Relaxed structures: La2Zn4Ga3Sn

In La2Zn4Ga3Sn, one La atom in 6 was replaced by Sr or Zr. All runs used one cell of 30 atoms, in which the atoms and the lattice relaxed.

La2Zn4Ga3Sn (C222), relaxed in r2SCAN:
{"group": "C222", "cell": {"a": 6.186, "b": 6.197, "c": 10.642}, "sites": [["Ga", "2c", 0, 0.5, 0.5], ["Ga", "4k", 0.25, 0.25, 0.126], ["La", "4k", 0.25, 0.25, 0.7612], ["Sn", "2d", 0, 0, 0.5], ["Zn", "2a", 0, 0, 0], ["Zn", "2b", 0, 0.5, 0], ["Zn", "4k", 0.25, 0.25, 0.3549]]}

La2Zn4Ga3Sn (C222), relaxed in PBEsol:
{"group": "C222", "cell": {"a": 6.125, "b": 6.132, "c": 10.554}, "sites": [["Ga", "2c", 0, 0.5, 0.5], ["Ga", "4k", 0.25, 0.25, 0.1257], ["La", "4k", 0.25, 0.25, 0.7605], ["Sn", "2d", 0, 0, 0.5], ["Zn", "2a", 0, 0, 0], ["Zn", "2b", 0, 0.5, 0], ["Zn", "4k", 0.25, 0.25, 0.3541]]}

Sr substituting for La in La2Zn4Ga3Sn (C222), 1 in 6, relaxed in r2SCAN:
30
Lattice="4.3706 -4.3714 0 4.3744 8.7467 0 0 0 10.7204" pbc="T T T"
Ga 2.197 0.012 1.348
Ga 6.547 -0.009 1.348
Ga 6.559 4.375 1.33
La 4.364 -2.191 2.576
La 4.38 2.194 2.576
Sr 4.374 6.56 2.578
Zn 2.188 0.004 3.798
Zn 2.185 4.37 3.798
Zn 6.559 4.375 3.792
Sn 4.372 -4.364 5.368
Ga 2.197 -2.184 5.365
Sn 4.372 0.001 5.366
Ga 2.187 2.187 5.364
Ga 6.547 2.187 5.365
Sn 4.372 4.367 5.368
Zn 4.372 -2.184 6.922
Zn 4.372 2.187 6.922
Zn 4.374 6.56 6.913
La 2.181 -0.004 8.165
La 2.192 4.378 8.165
La 6.559 4.375 8.171
Ga 4.376 -2.181 9.359
Ga 4.368 2.183 9.359
Ga 4.374 6.56 9.355
Zn 2.188 -2.177 10.714
Zn 0.009 0.002 10.716
Zn 4.372 0.001 10.719
Zn 2.187 2.187 10.719
Zn 6.556 2.179 10.714
Zn 4.364 4.372 10.716

Sr substituting for La in La2Zn4Ga3Sn (C222), 1 in 6, relaxed in PBEsol:
30
Lattice="4.3293 -4.3305 0 4.3324 8.6642 0 0 0 10.6221" pbc="T T T"
Ga 2.176 0.011 1.333
Ga 6.485 -0.009 1.333
Ga 6.497 4.333 1.315
La 4.326 -2.168 2.558
La 4.335 2.17 2.558
Sr 4.332 6.498 2.555
Zn 2.167 0.004 3.758
Zn 2.165 4.328 3.758
Zn 6.497 4.333 3.751
Sn 4.329 -4.323 5.32
Ga 2.176 -2.163 5.318
Sn 4.33 0.001 5.316
Ga 2.166 2.166 5.315
Ga 6.485 2.166 5.318
Sn 4.331 4.325 5.32
Zn 4.332 -2.163 6.866
Zn 4.329 2.165 6.866
Zn 4.332 6.498 6.858
La 2.161 -0.004 8.082
La 2.171 4.337 8.082
La 6.497 4.333 8.089
Ga 4.335 -2.159 9.277
Ga 4.325 2.161 9.277
Ga 4.332 6.498 9.274
Zn 2.17 -2.156 10.614
Zn 0.009 0.005 10.615
Zn 4.33 0.001 10.62
Zn 2.166 2.166 10.62
Zn 6.491 2.158 10.614
Zn 4.322 4.328 10.615

Zr substituting for La in La2Zn4Ga3Sn (C222), 1 in 6, relaxed in r2SCAN:
30
Lattice="4.3146 -4.3064 0 4.3013 8.5995 0 0 0 10.7251" pbc="T T T"
Zn 4.31 -0.004 0.026
Zn 2.153 2.149 0.028
Zn 6.528 2.181 0.019
Zn 4.34 4.366 0.024
Zn 6.394 6.409 0.019
Zn 4.267 8.531 0.024
Ga 2.11 -0.052 1.383
Ga 2.195 4.35 1.383
Ga 6.461 4.295 1.419
Zr 4.304 6.449 2.485
La 4.32 -2.165 2.578
La 4.301 2.156 2.578
Zn 2.116 -0.089 3.78
Zn 6.504 0.08 3.78
Zn 6.461 4.295 3.782
Sn 4.31 -0.004 5.339
Ga 2.153 2.149 5.321
Sn 4.316 4.316 5.33
Sn 8.605 4.275 5.33
Ga 6.476 2.162 5.358
Ga 6.446 6.429 5.358
Zn 4.342 -2.156 6.943
Zn 4.279 2.147 6.943
Zn 4.304 6.449 6.911
La 6.461 4.295 8.126
La 2.157 -0.007 8.16
La 6.463 -0.002 8.16
Ga 4.304 6.449 9.311
Ga 4.303 -2.17 9.401
Ga 4.317 2.161 9.401

Zr substituting for La in La2Zn4Ga3Sn (C222), 1 in 6, relaxed in PBEsol:
30
Lattice="4.2722 -4.2632 0 4.2622 8.5166 0 0 0 10.6387" pbc="T T T"
Zn 4.269 -0.003 0.025
Zn 2.133 2.128 0.026
Zn 6.465 2.161 0.018
Zn 4.299 4.324 0.024
Zn 6.335 6.349 0.018
Zn 4.229 8.449 0.024
Ga 2.094 -0.046 1.362
Ga 2.171 4.303 1.362
Ga 6.4 4.255 1.402
Zr 4.264 6.387 2.518
La 4.277 -2.143 2.562
La 4.261 2.137 2.562
Zn 2.101 -0.083 3.738
Zn 6.437 0.076 3.738
Zn 6.4 4.255 3.745
Sn 4.269 -0.003 5.294
Ga 2.133 2.128 5.272
Ga 6.41 2.141 5.316
Sn 4.273 4.271 5.287
Ga 6.389 6.369 5.316
Sn 4.254 8.502 5.287
Zn 4.304 -2.131 6.896
Zn 4.233 2.124 6.896
Zn 4.264 6.387 6.859
La 2.136 -0.008 8.087
La 6.402 0.001 8.087
La 6.4 4.255 8.055
Ga 4.264 6.387 9.235
Ga 4.26 -2.149 9.326
Ga 4.277 2.142 9.326
